Relaxed structures from a DFT study of H on N's site in Si3N4 (P63/m)

They can include metastable forms and reference structures, such as a clean host or a free molecule. Learned potentials proposed many of the starting structures, and made any amorphous part.

A periodic cell (HN95Si72, charge +1, atomic moments summing to 0.5 μB), relaxed in r2SCAN:
168
Lattice="0 13.1731 0 11.4083 6.5866 0 -3.8028 6.5866 -11.6244" pbc="T T T"
N -2.378 8.487 -10.896
N 1.028 10.992 -10.897
N 3.805 10.996 -10.899
Si -2.083 11.635 -10.897
Si 5.399 11.665 -10.898
Si 2.423 12.029 -10.898
N -2.446 13.321 -10.895
N 5.23 13.396 -10.898
N 1.368 15.141 -10.897
Si 7.471 15.743 -10.896
Si -0.218 15.837 -10.895
N -2.786 17.587 -10.898
N -0.01 17.551 -10.895
N 4.711 17.622 -10.897
H 7.21 17.797 -10.896
Si 1.578 18.23 -10.899
Si -1.38 18.597 -10.897
Si 5.996 18.737 -10.898
N 1.428 19.958 -10.899
N 5.174 21.767 -10.897
Si 3.586 22.457 -10.898
Si 5.179 14.346 -9.452
N 6.601 15.386 -9.464
N 7.603 21.96 -9.451
N -1.397 6.365 -9.436
Si -1.554 8.079 -9.42
N 0.022 8.769 -9.443
N 2.79 8.773 -9.442
Si 0.249 10.475 -9.435
N -1.339 11.204 -9.422
N 6.233 11.211 -9.447
N 2.388 12.972 -9.445
Si -2.441 14.321 -9.438
Si 2.2 14.692 -9.443
N -1.027 15.323 -9.446
N 3.794 15.371 -9.447
Si 3.967 17.084 -9.429
N 2.393 17.78 -9.433
N 6.109 19.603 -9.427
Si 1.406 20.902 -9.443
Si 5.998 21.333 -9.434
Si 7.817 23.68 -9.445
N 7.602 17.589 -8.091
Si -1.387 5.422 -7.98
N -2.419 8.563 -7.996
Si 3.588 9.285 -7.983
N 1.028 10.996 -7.985
N 3.805 10.999 -7.994
Si -2.208 11.67 -7.985
Si 5.399 11.669 -7.995
Si 2.422 12.03 -7.988
N -2.405 13.385 -7.985
N 5.234 13.401 -8.004
N 1.368 15.141 -7.99
Si -0.218 15.837 -7.988
Si 7.412 15.866 -7.999
N -0.013 17.553 -7.977
N 4.807 17.585 -7.996
Si 1.573 18.237 -7.98
Si 6.196 18.617 -7.999
N 1.412 19.962 -7.987
N 5.177 21.771 -7.979
N 8.618 24.169 -7.99
N 6.591 15.377 -6.554
N -1.413 6.381 -6.534
Si 1.382 7.747 -6.539
Si -1.59 8.106 -6.533
N -0.002 8.787 -6.541
N 2.78 8.773 -6.537
Si 0.207 10.503 -6.535
Si 7.809 10.506 -6.537
N -1.383 11.209 -6.538
N 6.23 11.218 -6.542
N 2.392 12.976 -6.537
Si 5.189 14.346 -6.545
Si 2.209 14.698 -6.537
N -1.022 15.35 -6.529
N 3.801 15.376 -6.541
Si 4.002 17.092 -6.535
N 2.417 17.791 -6.531
N 6.19 19.56 -6.547
Si 8.981 20.925 -6.528
Si 6.008 21.29 -6.536
N 7.601 21.962 -6.537
N -0.005 4.401 -5.057
Si 1.587 5.076 -5.08
Si -1.391 5.437 -5.077
N 1.405 6.799 -5.085
N 5.173 8.562 -5.084
Si 3.59 9.269 -5.083
N 1.012 11.005 -5.085
N 3.8 10.986 -5.087
N 8.618 11.002 -5.084
Si 5.391 11.666 -5.092
Si 2.417 12.023 -5.087
N 5.219 13.394 -5.096
N 1.373 15.15 -5.084
N 8.976 15.148 -5.088
Si -0.209 15.856 -5.08
Si 7.396 15.861 -5.092
N 4.812 17.594 -5.086
N 7.604 17.578 -5.11
Si 9.196 18.256 -5.081
Si 6.216 18.613 -5.09
N 9.018 19.981 -5.074
N -1.013 2.2 -3.616
N 2.42 4.62 -3.625
N 6.197 6.388 -3.637
Si 1.375 7.75 -3.637
Si 6.01 8.112 -3.633
N -0.005 8.79 -3.632
N 2.78 8.761 -3.632
N 7.602 8.789 -3.628
Si 0.204 10.507 -3.633
Si 7.806 10.506 -3.636
N 6.222 11.206 -3.639
N 2.39 12.97 -3.632
N 9.991 12.973 -3.623
Si 5.188 14.336 -3.639
Si 2.212 14.694 -3.638
Si 9.813 14.703 -3.635
N 3.802 15.372 -3.632
N 6.584 15.367 -3.639
Si 4.01 17.088 -3.635
N 10.03 17.803 -3.632
Si 8.991 20.934 -3.622
Si -0.194 2.691 -2.171
Si 1.593 5.084 -2.181
Si 6.225 5.444 -2.184
N 1.397 6.798 -2.18
N 5.172 8.553 -2.179
Si 3.584 9.25 -2.177
N 1.013 10.998 -2.18
N 3.791 10.966 -2.185
N 8.611 10.999 -2.175
Si 5.376 11.651 -2.192
Si 2.417 12.008 -2.188
Si 10 12.031 -2.17
N 5.218 13.378 -2.189
N 1.385 15.152 -2.173
N 8.981 15.183 -2.192
Si 7.392 15.871 -2.189
N 4.83 17.584 -2.185
N 7.607 17.585 -2.184
Si 9.202 18.256 -2.178
N 9.035 19.987 -2.166
N -0.003 4.415 -2.078
Si 4.053 3.888 -0.734
N 2.465 4.616 -0.746
N 6.192 6.386 -0.727
Si 1.362 7.734 -0.727
Si 8.983 7.761 -0.719
Si 6.003 8.106 -0.726
N 2.775 8.735 -0.718
N -0.002 8.788 -0.719
N 7.598 8.785 -0.723
N 10.406 8.798 -0.705
Si 0.211 10.508 -0.726
Si 7.771 10.498 -0.741
N 6.197 11.193 -0.739
N 2.406 12.952 -0.733
N 9.912 13.018 -0.744
Si 5.21 14.316 -0.731
Si 2.249 14.667 -0.748
Si 9.801 14.748 -0.736
N 3.826 15.355 -0.729
N 6.594 15.36 -0.731
N 10.035 17.798 -0.725

A periodic cell (HN95Si72, charge +2), relaxed in r2SCAN:
168
Lattice="0 13.1731 0 11.4083 6.5866 0 -3.8028 6.5866 -11.6244" pbc="T T T"
N -2.409 8.512 -10.897
N 1.011 11.01 -10.898
N 3.801 10.982 -10.9
Si 5.396 11.637 -10.899
Si -2.106 11.747 -10.898
Si 2.421 12.022 -10.899
N -2.386 13.417 -10.899
N 5.23 13.379 -10.898
N 1.364 15.139 -10.899
Si 7.351 15.24 -10.897
Si -0.213 15.854 -10.897
N -2.784 17.604 -10.9
N 0.008 17.566 -10.895
N 4.851 17.558 -10.895
H 7.704 17.838 -10.898
Si 1.594 18.245 -10.895
Si -1.369 18.604 -10.897
Si 6.037 18.755 -10.896
N 1.415 19.968 -10.897
N 5.181 21.736 -10.897
Si 3.59 22.44 -10.898
N 0.01 8.786 -9.453
N -1.389 11.196 -9.455
N 3.785 15.368 -9.45
N -1.402 6.375 -9.438
Si -1.55 8.087 -9.408
N 2.788 8.766 -9.447
Si 0.222 10.498 -9.445
N 6.228 11.204 -9.443
N 2.402 12.97 -9.448
Si 5.109 14.289 -9.42
Si -2.417 14.357 -9.43
Si 2.186 14.689 -9.443
N 6.578 15.276 -9.426
N -1.017 15.362 -9.44
Si 4.001 17.074 -9.425
N 2.439 17.8 -9.446
N 6.187 19.575 -9.435
Si 1.396 20.913 -9.444
Si 6.018 21.328 -9.434
N 7.61 21.972 -9.447
Si 7.821 23.691 -9.444
N 7.596 17.558 -8.092
Si -1.378 5.425 -7.98
N -2.419 8.554 -7.991
Si 3.587 9.262 -7.988
N 1.007 11.008 -7.996
N 3.795 10.975 -7.995
Si 5.388 11.639 -7.983
Si -2.22 11.663 -7.996
Si 2.419 12.019 -7.991
N -2.401 13.382 -7.998
N 5.189 13.364 -7.978
N 1.371 15.141 -7.988
Si 7.412 15.84 -7.985
Si -0.208 15.853 -7.984
N 0.007 17.567 -7.984
N 4.824 17.569 -7.99
Si 1.595 18.247 -7.986
Si 6.214 18.596 -7.985
N 1.412 19.969 -7.993
N 5.177 21.736 -7.987
N 8.624 24.175 -7.99
N -1.391 11.198 -6.552
N -1.406 6.378 -6.531
Si 1.382 7.744 -6.537
Si -1.587 8.099 -6.525
N -0.002 8.784 -6.543
N 2.783 8.762 -6.539
Si 0.202 10.501 -6.54
Si 7.814 10.499 -6.538
N 6.229 11.2 -6.536
N 2.391 12.965 -6.541
Si 5.18 14.326 -6.529
Si 2.21 14.688 -6.538
N 6.589 15.349 -6.548
N -1.019 15.352 -6.535
N 3.802 15.367 -6.54
Si 4.005 17.082 -6.528
N 2.426 17.793 -6.534
N 6.197 19.547 -6.545
Si 8.988 20.919 -6.537
Si 6.015 21.278 -6.535
N 7.606 21.954 -6.543
N -0.002 4.39 -5.059
Si 1.588 5.071 -5.081
Si -1.385 5.427 -5.08
N 1.407 6.794 -5.085
N 5.176 8.551 -5.087
Si 3.592 9.261 -5.088
N 1.01 11.002 -5.091
N 3.802 10.977 -5.085
N 8.622 10.994 -5.084
Si 5.393 11.654 -5.084
Si 2.419 12.015 -5.09
N 5.215 13.38 -5.081
N 1.373 15.143 -5.087
N 8.976 15.136 -5.083
Si -0.21 15.846 -5.082
Si 7.394 15.846 -5.086
N 4.813 17.587 -5.082
N 7.601 17.563 -5.11
Si 9.193 18.239 -5.091
Si 6.218 18.602 -5.085
N 9.019 19.964 -5.09
N -1.014 2.175 -3.62
N 2.413 4.616 -3.62
N 6.196 6.378 -3.635
Si 1.382 7.747 -3.637
Si 6.013 8.103 -3.636
N -0.003 8.781 -3.631
N 2.784 8.764 -3.634
N 7.607 8.779 -3.631
Si 0.208 10.499 -3.638
Si 7.81 10.494 -3.639
N 6.233 11.206 -3.63
N 2.395 12.966 -3.636
N 9.999 12.96 -3.621
Si 5.183 14.33 -3.631
Si 2.217 14.686 -3.646
Si 9.817 14.69 -3.633
N 3.801 15.372 -3.627
N 6.584 15.352 -3.634
Si 4.004 17.089 -3.63
N 10.028 17.784 -3.64
Si 8.985 20.913 -3.642
Si -0.192 2.667 -2.184
N 4.809 4.422 -2.176
Si 1.583 5.079 -2.176
Si 6.221 5.433 -2.183
N 1.4 6.797 -2.175
N 5.173 8.553 -2.184
Si 3.594 9.266 -2.187
N 1.017 11.005 -2.185
N 3.81 10.98 -2.177
N 8.629 10.981 -2.176
Si 5.399 11.659 -2.18
Si 2.426 12.013 -2.19
Si 10.017 12.009 -2.182
N 5.216 13.383 -2.176
N 1.386 15.143 -2.179
N 8.978 15.149 -2.182
Si 7.389 15.848 -2.184
N 7.597 17.562 -2.183
Si 9.19 18.225 -2.191
N 8.993 19.951 -2.194
N -0.008 4.385 -2.077
Si 8.913 7.703 -0.751
Si 2.253 14.674 -0.762
Si 4.024 3.912 -0.726
N 2.414 4.61 -0.717
N 6.206 6.384 -0.727
Si 1.386 7.772 -0.743
Si 5.989 8.103 -0.73
N 10.382 8.689 -0.743
N 0.003 8.799 -0.726
N 2.787 8.775 -0.729
N 7.588 8.781 -0.721
Si 0.215 10.518 -0.731
Si 7.805 10.487 -0.742
N 6.243 11.213 -0.72
N 2.4 12.962 -0.73
N 9.99 12.988 -0.733
Si 5.198 14.326 -0.726
Si 9.82 14.741 -0.735
N 3.812 15.374 -0.718
N 6.59 15.354 -0.725
N 10.03 17.79 -0.731

A periodic cell (HN47Si36, charge +2), relaxed in r2SCAN:
84
Lattice="3.8028 -6.5866 5.8122 -7.6055 0 5.8122 -3.8028 -6.5866 -5.8122" pbc="T T T"
N -2.783 -8.766 -2.178
N -6.188 -6.384 -2.179
N -2.423 -4.611 -2.18
N -1.026 -11.004 -0.732
Si -3.612 -9.277 -0.749
N -5.177 -8.558 -0.724
N -9.013 -6.789 -0.723
N -1.413 -6.778 -0.731
Si -6.208 -5.44 -0.727
Si -1.585 -5.024 -0.724
N -4.819 -4.398 -0.733
N -1.386 -1.976 -0.734
Si -0.224 -10.758 0.727
N -7.605 -8.781 0.749
N -2.789 -8.78 0.728
H 0.014 -8.784 0.725
Si -6.016 -8.107 0.725
Si -8.983 -7.742 0.726
Si -1.608 -7.59 0.728
N -6.182 -6.383 0.724
N -2.431 -4.62 0.729
Si -4.017 -3.907 0.727
N -3.802 -2.194 0.705
Si -2.211 -1.525 0.726
Si -2.455 -12.037 2.186
Si -5.405 -11.661 2.173
N -3.812 -10.982 2.179
N -1.026 -11.003 2.184
Si -3.613 -9.279 2.201
N -5.181 -8.557 2.184
N -9.012 -6.795 2.186
N -1.413 -6.778 2.187
Si -6.209 -5.436 2.172
Si 1.378 -5.405 2.199
Si -9.17 -5.075 2.201
Si -1.59 -5.023 2.188
N -7.595 -4.396 2.179
N -4.823 -4.402 2.178
N 0.003 -4.379 2.179
Si -7.36 -2.694 2.187
Si 0.21 -2.659 2.173
N -1.38 -1.977 2.178
N 0 -8.781 3.539
N -6.225 -11.198 3.635
Si -7.802 -10.499 3.628
Si -0.202 -10.497 3.637
N -2.783 -8.766 3.632
Si -6.018 -8.094 3.627
Si 1.588 -8.099 3.636
Si -8.994 -7.751 3.628
Si -1.385 -7.747 3.639
N -6.199 -6.378 3.633
N 1.406 -6.379 3.63
N -2.433 -4.617 3.635
Si -4.016 -3.907 3.633
N -6.587 -2.167 3.634
N -3.802 -2.194 3.637
Si -2.212 -1.524 3.632
Si -5.179 -1.153 3.634
N -7.605 -8.781 3.719
Si -5.369 -11.661 5.064
N -3.79 -10.984 5.088
Si -3.56 -9.284 5.088
N -5.167 -8.562 5.079
N -1.399 -6.798 5.081
Si -6.227 -5.406 5.064
Si 1.346 -5.446 5.086
Si -1.606 -5.074 5.088
N -7.603 -4.377 5.088
N -4.822 -4.41 5.088
N -0.011 -4.396 5.088
Si -7.394 -2.657 5.087
N -6.21 -11.196 6.541
N -2.786 -8.755 6.541
Si -5.789 -7.995 6.538
Si -1.375 -7.738 6.54
N -6.21 -6.369 6.539
N 1.419 -6.381 6.539
N -2.436 -4.623 6.538
Si -4.013 -3.908 6.537
N -6.589 -2.162 6.537
N -5.167 -8.562 7.995
N -1.401 -6.792 7.992
N -4.818 -4.406 7.996

A periodic cell (HN47Si36, charge -2), relaxed in r2SCAN:
84
Lattice="3.8028 -6.5866 5.8122 -7.6055 0 5.8122 -3.8028 -6.5866 -5.8122" pbc="T T T"
N -2.818 -8.747 -2.192
N -6.225 -6.39 -2.208
N -2.414 -4.681 -2.18
Si -3.662 -9.247 -0.75
N -5.257 -8.586 -0.778
Si -6.191 -5.415 -0.77
N -4.792 -4.394 -0.79
N -1.017 -10.846 -0.679
N -1.383 -6.866 -0.693
N -9.016 -6.808 -0.745
Si -1.593 -5.141 -0.73
N -1.343 -1.948 -0.729
N -7.621 -8.777 0.708
N -3.031 -8.643 0.703
Si -6.03 -8.101 0.7
Si -9.003 -7.744 0.717
N -6.178 -6.375 0.693
N -2.427 -4.643 0.71
Si -4.004 -3.919 0.674
N -3.789 -2.196 0.728
Si -2.209 -1.498 0.7
Si -1.428 -7.951 0.753
Si -0.154 -10.041 0.859
H 0.642 -9.717 2.084
Si -9.221 -5.071 2.135
N -4.815 -4.423 2.142
Si -2.44 -11.998 2.158
Si -5.428 -11.666 2.17
N -3.852 -10.986 2.163
N -1.102 -10.979 2.16
Si -3.652 -9.266 2.161
N -5.24 -8.576 2.17
N -9.009 -6.811 2.175
N -1.383 -6.829 2.157
Si -6.228 -5.427 2.152
Si 1.408 -5.433 2.164
Si -1.584 -5.111 2.151
N -7.608 -4.396 2.159
N 0.001 -4.405 2.165
Si -7.383 -2.682 2.168
Si 0.197 -2.686 2.168
N -1.384 -1.97 2.154
Si -0.153 -10.442 3.49
N -6.249 -11.223 3.625
N -2.759 -8.783 3.579
Si -6.003 -8.091 3.63
Si 1.632 -8.043 3.634
Si -8.992 -7.756 3.643
Si -1.375 -7.742 3.62
N -6.192 -6.368 3.609
N -2.433 -4.642 3.605
Si -4.016 -3.928 3.6
N -6.567 -2.219 3.634
N -3.821 -2.211 3.592
Si -2.246 -1.518 3.591
Si -5.195 -1.171 3.623
Si -7.818 -10.483 3.671
N -7.591 -8.768 3.662
N 0.033 -8.699 3.742
N 1.479 -6.318 3.653
Si -3.545 -9.276 5.045
N -5.047 -8.476 5.007
Si -5.409 -11.657 5.089
N -3.792 -10.989 5.052
N -1.452 -6.793 5.082
Si -6.22 -5.452 5.087
Si 1.443 -5.343 5.106
Si -1.596 -5.074 5.071
N -7.612 -4.42 5.084
N -4.822 -4.411 5.065
N -0.013 -4.383 5.071
Si -7.396 -2.705 5.077
N -6.246 -11.231 6.501
N -2.748 -8.806 6.521
Si -5.994 -8.217 6.478
Si -1.376 -7.755 6.524
N -6.155 -6.396 6.533
N 1.39 -6.367 6.515
N -2.448 -4.625 6.521
Si -4.022 -3.904 6.528
N -6.589 -2.197 6.531
N -5.096 -8.477 8.013
N -1.439 -6.807 7.981
N -4.818 -4.375 7.991

A periodic cell (HN47Si36, charge -1, atomic moments summing to 0.5 μB), relaxed in r2SCAN:
84
Lattice="3.8028 -6.5866 5.8122 -7.6055 0 5.8122 -3.8028 -6.5866 -5.8122" pbc="T T T"
N -2.378 -4.577 -2.168
N -2.759 -8.737 -2.143
Si -5.988 -8.089 -2.15
N -6.221 -6.379 -2.135
N -0.97 -11.161 -0.735
Si -3.556 -9.229 -0.673
N -5.156 -8.538 -0.697
N -8.947 -6.802 -0.716
N -1.405 -6.729 -0.712
Si -6.195 -5.412 -0.699
Si -1.552 -5.026 -0.705
N -4.777 -4.414 -0.715
N -1.364 -1.935 -0.72
Si -0.178 -10.752 0.748
H -0.219 -9.319 0.723
N -2.379 -4.552 0.748
Si -3.979 -3.899 0.735
N -3.787 -2.184 0.717
Si -2.198 -1.51 0.74
N -7.566 -8.758 0.771
N -2.767 -8.708 0.759
Si -5.978 -8.079 0.764
Si -8.948 -7.724 0.759
Si -1.179 -7.718 0.755
N -6.16 -6.355 0.758
Si -2.439 -12.038 2.213
Si -5.366 -11.634 2.204
N -0.97 -11.154 2.232
N -3.78 -10.955 2.206
Si -3.564 -9.225 2.191
N -5.169 -8.538 2.224
N -8.94 -6.804 2.233
N -1.42 -6.733 2.22
Si -6.185 -5.403 2.208
Si 1.433 -5.372 2.2
Si -9.132 -5.082 2.219
Si -1.555 -5.029 2.202
N -7.564 -4.364 2.203
N -4.776 -4.394 2.195
N 0.035 -4.346 2.205
Si -7.392 -2.635 2.192
Si 0.239 -2.635 2.21
N -1.347 -1.93 2.2
Si -0.18 -10.513 3.628
N 0 -8.786 3.551
Si 1.6 -8.094 3.614
Si -1.375 -7.718 3.627
N 1.372 -6.375 3.623
Si -3.969 -3.88 3.642
N -3.769 -2.175 3.62
N -6.562 -2.143 3.648
Si -5.15 -1.145 3.641
N -6.184 -11.196 3.667
Si -7.771 -10.498 3.698
N -2.762 -8.753 3.658
Si -5.982 -8.073 3.696
Si -8.957 -7.725 3.703
N -6.156 -6.34 3.666
N -2.388 -4.568 3.659
N -7.577 -8.775 3.796
Si -5.331 -11.671 5.105
N -3.765 -10.952 5.117
Si -3.587 -9.222 5.116
N -5.143 -8.502 5.123
N -1.387 -6.776 5.098
Si 1.363 -5.457 5.09
Si -6.165 -5.362 5.112
Si -1.566 -5.046 5.106
N 0.023 -4.37 5.113
N -7.568 -4.343 5.107
N -4.779 -4.328 5.092
Si -7.376 -2.63 5.1
Si -1.362 -7.724 6.549
N -6.174 -11.36 6.567
N -2.75 -8.749 6.562
Si -6.128 -8.014 6.564
N 1.371 -6.385 6.56
N -6.002 -6.239 6.558
N -2.404 -4.605 6.565
Si -3.979 -3.885 6.57
N -6.57 -2.124 6.561
N -5.149 -8.509 8.006
N -1.379 -6.774 8.005
N -4.777 -4.338 8.046

A periodic cell (HN47Si36, charge +1, atomic moments summing to 0.5 μB), relaxed in r2SCAN:
84
Lattice="3.8028 -6.5866 5.8122 -7.6055 0 5.8122 -3.8028 -6.5866 -5.8122" pbc="T T T"
N -2.799 -8.76 -2.176
N -6.219 -6.379 -2.178
N -2.432 -4.627 -2.168
N -1.052 -11.012 -0.74
Si -3.644 -9.275 -0.75
N -5.21 -8.559 -0.732
N -9.036 -6.771 -0.717
N -1.403 -6.808 -0.707
Si -6.233 -5.428 -0.729
Si -1.587 -5.062 -0.717
N -4.831 -4.401 -0.733
N -1.379 -1.957 -0.74
Si -0.297 -10.588 0.731
N -7.618 -8.764 0.746
N -2.88 -8.76 0.722
H 0.385 -8.551 0.725
Si -6.029 -8.094 0.727
Si -9.001 -7.728 0.731
Si -1.517 -7.749 0.722
N -6.197 -6.371 0.723
N -2.44 -4.632 0.726
Si -4.02 -3.91 0.721
N -3.797 -2.196 0.697
Si -2.212 -1.516 0.716
Si -2.472 -12.032 2.184
Si -5.427 -11.661 2.173
N -3.837 -10.983 2.178
N -1.048 -11.026 2.197
Si -3.639 -9.275 2.195
N -5.208 -8.552 2.191
N -9.032 -6.781 2.188
N -1.392 -6.815 2.154
Si -6.229 -5.425 2.173
Si 1.39 -5.385 2.19
Si -9.205 -5.051 2.187
Si -1.592 -5.067 2.172
N -7.614 -4.386 2.175
N -4.835 -4.396 2.17
N -0.01 -4.381 2.178
Si -7.349 -2.682 2.187
Si 0.197 -2.662 2.175
N -1.385 -1.96 2.174
N 0.02 -8.794 3.53
N -6.243 -11.191 3.634
Si -7.818 -10.483 3.641
Si -0.211 -10.51 3.632
N -2.762 -8.786 3.608
Si -6.012 -8.075 3.648
Si 1.607 -8.091 3.614
Si -1.37 -7.76 3.613
Si -9.002 -7.744 3.639
N -6.204 -6.357 3.635
N 1.391 -6.373 3.618
N -2.449 -4.64 3.615
Si -4.019 -3.896 3.617
N -6.567 -2.184 3.646
N -3.808 -2.182 3.62
Si -2.225 -1.512 3.625
Si -5.187 -1.143 3.639
N -7.603 -8.768 3.736
Si -5.407 -11.631 5.084
N -3.813 -10.971 5.09
Si -3.552 -9.268 5.074
N -5.103 -8.496 5.066
N -1.404 -6.809 5.066
Si -6.213 -5.384 5.07
Si 1.333 -5.442 5.075
Si -1.624 -5.085 5.075
N -7.613 -4.379 5.088
N -4.824 -4.368 5.071
N -0.036 -4.399 5.078
Si -7.398 -2.661 5.087
N -6.263 -11.131 6.544
N -2.763 -8.773 6.533
Si -5.8 -7.967 6.537
Si -1.372 -7.743 6.533
N 1.384 -6.378 6.533
N -6.116 -6.295 6.537
N -2.456 -4.63 6.529
Si -4.024 -3.892 6.534
N -6.597 -2.164 6.541
N -5.098 -8.5 8.003
N -1.418 -6.793 7.988
N -4.825 -4.36 8.005

A periodic cell (HN47Si36, charge +2), relaxed in HSE06:
84
Lattice="3.8028 -6.5866 5.8122 -7.6055 0 5.8122 -3.8028 -6.5866 -5.8122" pbc="T T T"
N -2.799 -8.772 -2.18
N -6.201 -6.393 -2.184
N -2.435 -4.623 -2.179
N -1.046 -11.007 -0.734
Si -3.633 -9.284 -0.75
N -5.201 -8.573 -0.73
N -9.033 -6.789 -0.718
N -1.411 -6.801 -0.723
Si -6.22 -5.455 -0.731
Si -1.601 -5.054 -0.724
N -4.84 -4.398 -0.737
N -1.391 -1.975 -0.74
Si -0.258 -10.665 0.727
H -0.3 -8.913 0.723
N -7.619 -8.781 0.749
N -2.836 -8.781 0.721
Si -6.026 -8.117 0.725
Si -9 -7.745 0.728
Si -1.567 -7.673 0.722
N -6.188 -6.394 0.721
N -2.449 -4.636 0.723
Si -4.028 -3.917 0.72
N -3.815 -2.203 0.698
Si -2.223 -1.528 0.72
Si -2.463 -12.041 2.181
Si -5.419 -11.666 2.175
N -3.828 -10.991 2.179
N -1.045 -11.012 2.185
Si -3.628 -9.286 2.189
N -5.2 -8.566 2.19
N -9.029 -6.797 2.185
N -1.405 -6.803 2.167
Si -6.219 -5.449 2.167
Si 1.367 -5.387 2.211
Si -9.198 -5.076 2.191
Si -1.605 -5.054 2.176
N -7.608 -4.414 2.178
N -4.845 -4.397 2.172
N -0.017 -4.386 2.17
Si -7.335 -2.727 2.205
Si 0.193 -2.664 2.173
N -1.395 -1.983 2.171
N 0.008 -8.792 3.527
N -6.236 -11.195 3.637
Si -7.816 -10.5 3.636
Si -0.215 -10.508 3.63
N -2.768 -8.79 3.613
Si -6.029 -8.093 3.632
Si 1.585 -8.094 3.63
Si -9.008 -7.756 3.63
Si -1.379 -7.758 3.622
N -6.205 -6.378 3.634
N 1.394 -6.378 3.626
N -2.451 -4.639 3.622
Si -4.025 -3.908 3.624
N -6.573 -2.193 3.647
N -3.811 -2.196 3.63
Si -2.223 -1.53 3.626
Si -5.184 -1.154 3.639
N -7.611 -8.783 3.73
Si -5.396 -11.658 5.076
N -3.802 -11 5.089
Si -3.535 -9.316 5.062
N -5.118 -8.532 5.065
N -1.413 -6.81 5.07
Si -6.236 -5.389 5.05
Si 1.338 -5.447 5.088
Si -1.62 -5.084 5.079
N -7.622 -4.386 5.091
N -4.829 -4.404 5.082
N -0.029 -4.406 5.079
Si -7.405 -2.664 5.092
N -6.239 -11.164 6.542
N -2.812 -8.744 6.537
Si -5.436 -7.831 6.537
Si -1.378 -7.738 6.536
N 1.394 -6.389 6.536
N -6.166 -6.345 6.538
N -2.454 -4.639 6.534
Si -4.023 -3.906 6.537
N -6.601 -2.172 6.54
N -5.113 -8.529 8.01
N -1.424 -6.8 7.992
N -4.827 -4.398 8

A periodic cell (HN47Si36, charge +1, net moment 1 μB), relaxed in HSE06:
84
Lattice="3.8028 -6.5866 5.8122 -7.6055 0 5.8122 -3.8028 -6.5866 -5.8122" pbc="T T T"
N -2.8 -8.78 -2.176
N -6.166 -6.388 -2.197
N -2.42 -4.585 -2.204
N -1.007 -10.983 -0.707
Si -3.638 -9.276 -0.741
N -5.213 -8.581 -0.741
N -9 -6.819 -0.731
N -1.498 -6.756 -0.747
Si -6.193 -5.451 -0.738
Si -1.606 -5.026 -0.738
N -4.81 -4.397 -0.747
N -1.378 -1.984 -0.733
Si -0.135 -10.614 0.72
N -7.615 -8.802 0.746
N -2.899 -8.734 0.725
H -0.391 -8.563 0.723
Si -6.025 -8.127 0.721
Si -8.989 -7.761 0.728
Si -1.611 -7.622 0.725
N -6.17 -6.399 0.716
N -2.431 -4.592 0.722
Si -4.019 -3.902 0.72
N -3.806 -2.189 0.697
Si -2.209 -1.528 0.721
Si -2.421 -12.02 2.172
Si -5.398 -11.67 2.175
N -3.805 -10.991 2.178
N -1.008 -10.969 2.151
Si -3.635 -9.278 2.191
N -5.219 -8.586 2.192
N -9.006 -6.821 2.192
N -1.498 -6.749 2.191
Si -6.203 -5.457 2.172
Si 1.372 -5.447 2.186
Si -9.162 -5.1 2.196
Si -1.609 -5.021 2.188
N -7.584 -4.419 2.179
N -4.817 -4.418 2.174
N 0.001 -4.403 2.174
Si -7.356 -2.713 2.186
Si 0.208 -2.683 2.174
N -1.38 -1.99 2.17
N 0 -8.758 3.528
N -6.226 -11.217 3.636
Si -7.807 -10.509 3.638
Si -0.202 -10.477 3.612
N -2.782 -8.781 3.619
Si -6.025 -8.118 3.641
Si 1.602 -8.102 3.632
Si -9.013 -7.755 3.648
Si -1.402 -7.734 3.614
N -6.197 -6.399 3.633
N 1.423 -6.38 3.642
N -2.431 -4.594 3.646
Si -4.024 -3.919 3.638
N -6.577 -2.197 3.637
N -3.812 -2.206 3.62
Si -2.223 -1.534 3.616
Si -5.183 -1.17 3.626
N -7.618 -8.787 3.738
Si -5.356 -11.69 5.062
N -3.778 -11.005 5.079
Si -3.557 -9.299 5.076
N -5.148 -8.58 5.073
N -1.42 -6.801 5.073
Si -6.237 -5.455 5.084
Si 1.375 -5.431 5.094
Si -1.602 -5.075 5.087
N -7.605 -4.404 5.09
N -4.829 -4.441 5.094
N -0.006 -4.404 5.087
Si -7.393 -2.686 5.085
N -6.184 -11.287 6.534
N -2.775 -8.785 6.535
Si -5.889 -8.138 6.543
Si -1.384 -7.743 6.53
N -6.241 -6.448 6.543
N 1.431 -6.383 6.537
N -2.434 -4.63 6.541
Si -4.019 -3.93 6.542
N -6.594 -2.182 6.536
N -5.139 -8.57 8.009
N -1.415 -6.805 7.987
N -4.822 -4.431 7.999
